Relaxed structures: Hf2Zr2C3N

In Hf2Zr2C3N, every N atom was replaced by P or As. Each began in the structure of Hf2Zr2C3N, and the atoms and the lattice relaxed within its symmetry.

Hf2Zr2C3N (R-3m), relaxed in optB88-vdW (SIESTA):
{"group": "R-3m", "cell": {"a": 3.299, "c": 32.319}, "sites": [["C", "3b", 0, 0, 0.5], ["C", "6c", 0, 0, 0.2528], ["Hf", "6c", 0, 0, 0.3759], ["N", "3a", 0, 0, 0], ["Zr", "6c", 0, 0, 0.1251]]}

Hf2Zr2C3P (R-3m), relaxed in optB88-vdW (SIESTA):
{"group": "R-3m", "cell": {"a": 3.391, "c": 34.195}, "sites": [["C", "3b", 0, 0, 0.5], ["C", "6c", 0, 0, 0.2474], ["Hf", "6c", 0, 0, 0.385], ["P", "3a", 0, 0, 0], ["Zr", "6c", 0, 0, 0.1283]]}

Hf2Zr2C3As (R-3m), relaxed in optB88-vdW (SIESTA):
{"group": "R-3m", "cell": {"a": 3.401, "c": 34.914}, "sites": [["As", "3a", 0, 0, 0], ["C", "3b", 0, 0, 0.5], ["C", "6c", 0, 0, 0.246], ["Hf", "6c", 0, 0, 0.3882], ["Zr", "6c", 0, 0, 0.1293]]}
